Relaxed structures: Au5Ag4

In Au5Ag4, every Ag atom was replaced by Li or Cd. Each began in the structure of Au5Ag4, and the atoms and the lattice relaxed within its symmetry.

Au5Ag4 (I4/mmm), relaxed in r2SCAN (VASP):
{"group": "I4/mmm", "cell": {"a": 8.753, "c": 4.092}, "sites": [["Ag", "8i", 0, 0.3341, 0], ["Au", "2a", 0, 0, 0], ["Au", "8h", 0.1675, 0.1675, 0.5]]}

Au5Ag4 (I4/mmm), relaxed in PBEsol (VASP):
{"group": "I4/mmm", "cell": {"a": 8.646, "c": 4.041}, "sites": [["Ag", "8i", 0, 0.3342, 0], ["Au", "2a", 0, 0, 0], ["Au", "8h", 0.1675, 0.1675, 0.5]]}

Au5Li4 (I4/mmm), relaxed in PBEsol (VASP):
{"group": "I4/mmm", "cell": {"a": 8.433, "c": 4.004}, "sites": [["Au", "2a", 0, 0, 0], ["Au", "8h", 0.171, 0.171, 0.5], ["Li", "8i", 0, 0.3089, 0]]}

Au5Cd4 (I4/mmm), relaxed in PBEsol (VASP):
{"group": "I4/mmm", "cell": {"a": 8.826, "c": 4.198}, "sites": [["Au", "2a", 0, 0, 0], ["Au", "8h", 0.1667, 0.1667, 0.5], ["Cd", "8i", 0, 0.3244, 0]]}

Au5Cd4 (I4/mmm), held on the lattice of Au5Ag4, relaxed in r2SCAN (VASP):
{"group": "I4/mmm", "cell": {"a": 8.753, "c": 4.092}, "sites": [["Au", "2a", 0, 0, 0], ["Au", "8h", 0.167, 0.167, 0.5], ["Cd", "8i", 0, 0.3267, 0]]}

Au5Cd4 (I4/mmm), held on the lattice of Au5Ag4, relaxed in PBEsol (VASP):
{"group": "I4/mmm", "cell": {"a": 8.645, "c": 4.041}, "sites": [["Au", "2a", 0, 0, 0], ["Au", "8h", 0.1669, 0.1669, 0.5], ["Cd", "8i", 0, 0.3277, 0]]}
